Relaxed structures: Sb2S3

Biaxial strain was applied to Sb2S3 in the (001) plane. Positive strain is tensile. The atoms and the rest of the lattice relaxed, so that the only stress is the imposed one.

Sb2S3 (Pnma), relaxed in LDA (VASP):
{"group": "Pnma", "cell": {"a": 11.055, "b": 3.817, "c": 10.791}, "sites": [["S", "4c", 0.0498, 0.25, 0.6277], ["S", "4c", 0.1259, 0.75, 0.0581], ["S", "4c", 0.2126, 0.25, 0.3065], ["Sb", "4c", 0.0201, 0.25, 0.1743], ["Sb", "4c", 0.1565, 0.75, 0.4674]]}

Sb2S3 (Pnma), relaxed in r2SCAN+D4 (our DFT code):
{"group": "Pnma", "cell": {"a": 11.535, "b": 3.839, "c": 11.241}, "sites": [["S", "4c", 0.0492, 0.25, 0.622], ["S", "4c", 0.1241, 0.75, 0.0612], ["S", "4c", 0.2038, 0.25, 0.31], ["Sb", "4c", 0.0303, 0.25, 0.1735], ["Sb", "4c", 0.1465, 0.75, 0.4655]]}

Sb2S3 (Pnma), +1.5% biaxial strain in the (001) plane, relaxed in r2SCAN+D3(BJ) (our DFT code):
{"group": "Pnma", "cell": {"a": 11.63, "b": 3.895, "c": 11.062}, "sites": [["S", "4c", 0.0479, 0.25, 0.6235], ["S", "4c", 0.1228, 0.75, 0.0608], ["S", "4c", 0.2028, 0.25, 0.3104], ["Sb", "4c", 0.0292, 0.25, 0.1727], ["Sb", "4c", 0.146, 0.75, 0.4659]]}

Sb2S3 (Pnma), +1.5% biaxial strain in the (001) plane, relaxed in rVV10 (our DFT code):
{"group": "Pnma", "cell": {"a": 11.69, "b": 3.984, "c": 11.135}, "sites": [["S", "4c", 0.0487, 0.25, 0.6266], ["S", "4c", 0.1234, 0.75, 0.0588], ["S", "4c", 0.2072, 0.25, 0.309], ["Sb", "4c", 0.0273, 0.25, 0.1721], ["Sb", "4c", 0.1484, 0.75, 0.4643]]}

Sb2S3 (Pnma), +1.5% biaxial strain in the (001) plane, relaxed in LDA (VASP):
{"group": "Pnma", "cell": {"a": 11.22, "b": 3.874, "c": 10.671}, "sites": [["S", "4c", 0.0482, 0.25, 0.6281], ["S", "4c", 0.125, 0.75, 0.0583], ["S", "4c", 0.2106, 0.25, 0.3078], ["Sb", "4c", 0.0211, 0.25, 0.1737], ["Sb", "4c", 0.1548, 0.75, 0.4682]]}

Sb2S3 (Pnma), +1.5% biaxial strain in the (001) plane, relaxed in r2SCAN+D4 (our DFT code):
{"group": "Pnma", "cell": {"a": 11.704, "b": 3.897, "c": 11.106}, "sites": [["S", "4c", 0.0476, 0.25, 0.6232], ["S", "4c", 0.1228, 0.75, 0.061], ["S", "4c", 0.2018, 0.25, 0.311], ["Sb", "4c", 0.0304, 0.25, 0.1728], ["Sb", "4c", 0.1449, 0.75, 0.4661]]}

Sb2S3 (Pnma), +3% biaxial strain in the (001) plane, relaxed in r2SCAN+D3(BJ) (our DFT code):
{"group": "Pnma", "cell": {"a": 11.802, "b": 3.952, "c": 10.94}, "sites": [["S", "4c", 0.0465, 0.25, 0.6244], ["S", "4c", 0.1214, 0.75, 0.0607], ["S", "4c", 0.2007, 0.25, 0.3114], ["Sb", "4c", 0.0293, 0.25, 0.172], ["Sb", "4c", 0.1443, 0.75, 0.4664]]}

Sb2S3 (Pnma), +3% biaxial strain in the (001) plane, relaxed in rVV10 (our DFT code):
{"group": "Pnma", "cell": {"a": 11.863, "b": 4.042, "c": 11.008}, "sites": [["S", "4c", 0.0473, 0.25, 0.6276], ["S", "4c", 0.1224, 0.75, 0.0585], ["S", "4c", 0.2053, 0.25, 0.31], ["Sb", "4c", 0.0278, 0.25, 0.1712], ["Sb", "4c", 0.1467, 0.75, 0.4648]]}

Sb2S3 (Pnma), +3% biaxial strain in the (001) plane, relaxed in LDA (VASP):
{"group": "Pnma", "cell": {"a": 11.386, "b": 3.932, "c": 10.559}, "sites": [["S", "4c", 0.0468, 0.25, 0.6286], ["S", "4c", 0.1241, 0.75, 0.0585], ["S", "4c", 0.2086, 0.25, 0.3091], ["Sb", "4c", 0.0221, 0.25, 0.1732], ["Sb", "4c", 0.1529, 0.75, 0.469]]}

Sb2S3 (Pnma), +3% biaxial strain in the (001) plane, relaxed in r2SCAN+D4 (our DFT code):
{"group": "Pnma", "cell": {"a": 11.877, "b": 3.954, "c": 10.982}, "sites": [["S", "4c", 0.0462, 0.25, 0.6241], ["S", "4c", 0.1214, 0.75, 0.0608], ["S", "4c", 0.1997, 0.25, 0.312], ["Sb", "4c", 0.0304, 0.25, 0.172], ["Sb", "4c", 0.1432, 0.75, 0.4665]]}

Sb2S3 (Pnma), +4.5% biaxial strain in the (001) plane, relaxed in r2SCAN+D3(BJ) (our DFT code):
{"group": "Pnma", "cell": {"a": 11.974, "b": 4.01, "c": 10.828}, "sites": [["S", "4c", 0.0454, 0.25, 0.6252], ["S", "4c", 0.1197, 0.75, 0.0607], ["S", "4c", 0.1985, 0.25, 0.3123], ["Sb", "4c", 0.0293, 0.25, 0.1713], ["Sb", "4c", 0.1424, 0.75, 0.4666]]}

Sb2S3 (Pnma), +4.5% biaxial strain in the (001) plane, relaxed in rVV10 (our DFT code):
{"group": "Pnma", "cell": {"a": 12.036, "b": 4.101, "c": 10.889}, "sites": [["S", "4c", 0.0461, 0.25, 0.6284], ["S", "4c", 0.1213, 0.75, 0.0582], ["S", "4c", 0.2033, 0.25, 0.311], ["Sb", "4c", 0.0283, 0.25, 0.1704], ["Sb", "4c", 0.1448, 0.75, 0.4651]]}

Sb2S3 (Pnma), +4.5% biaxial strain in the (001) plane, relaxed in LDA (VASP):
{"group": "Pnma", "cell": {"a": 11.552, "b": 3.989, "c": 10.451}, "sites": [["S", "4c", 0.0456, 0.25, 0.6292], ["S", "4c", 0.1228, 0.75, 0.0587], ["S", "4c", 0.2065, 0.25, 0.3104], ["Sb", "4c", 0.023, 0.25, 0.1726], ["Sb", "4c", 0.1508, 0.75, 0.4694]]}

Sb2S3 (Pnma), +4.5% biaxial strain in the (001) plane, relaxed in r2SCAN+D4 (our DFT code):
{"group": "Pnma", "cell": {"a": 12.05, "b": 4.012, "c": 10.867}, "sites": [["S", "4c", 0.0451, 0.25, 0.6249], ["S", "4c", 0.1196, 0.75, 0.0608], ["S", "4c", 0.1974, 0.25, 0.3129], ["Sb", "4c", 0.0302, 0.25, 0.1712], ["Sb", "4c", 0.1413, 0.75, 0.4666]]}

Sb2S3 (Pnma), +4.5% biaxial strain in the (001) plane, other dimensions held, relaxed in r2SCAN+D3(BJ) (our DFT code):
{"group": "Pnma", "cell": {"a": 11.974, "b": 4.01, "c": 11.195}, "sites": [["S", "4c", 0.0477, 0.25, 0.6213], ["S", "4c", 0.1196, 0.75, 0.0645], ["S", "4c", 0.1959, 0.25, 0.3143], ["Sb", "4c", 0.032, 0.25, 0.1732], ["Sb", "4c", 0.1401, 0.75, 0.466]]}

Sb2S3 (Pnma), +4.5% biaxial strain in the (001) plane, other dimensions held, relaxed in rVV10 (our DFT code):
{"group": "Pnma", "cell": {"a": 12.036, "b": 4.101, "c": 11.273}, "sites": [["S", "4c", 0.0483, 0.25, 0.6247], ["S", "4c", 0.1207, 0.75, 0.0615], ["S", "4c", 0.2008, 0.25, 0.3132], ["Sb", "4c", 0.0314, 0.25, 0.1721], ["Sb", "4c", 0.1423, 0.75, 0.4645]]}

Sb2S3 (Pnma), +4.5% biaxial strain in the (001) plane, other dimensions held, relaxed in LDA (VASP):
{"group": "Pnma", "cell": {"a": 11.552, "b": 3.989, "c": 10.792}, "sites": [["S", "4c", 0.0472, 0.25, 0.6266], ["S", "4c", 0.1216, 0.75, 0.0606], ["S", "4c", 0.204, 0.25, 0.3127], ["Sb", "4c", 0.0254, 0.25, 0.1735], ["Sb", "4c", 0.1482, 0.75, 0.4685]]}

Sb2S3 (Pnma), +4.5% biaxial strain in the (001) plane, other dimensions held, relaxed in r2SCAN+D4 (our DFT code):
{"group": "Pnma", "cell": {"a": 12.05, "b": 4.012, "c": 11.241}, "sites": [["S", "4c", 0.0475, 0.25, 0.6208], ["S", "4c", 0.1197, 0.75, 0.065], ["S", "4c", 0.1948, 0.25, 0.3149], ["Sb", "4c", 0.033, 0.25, 0.1733], ["Sb", "4c", 0.139, 0.75, 0.4661]]}
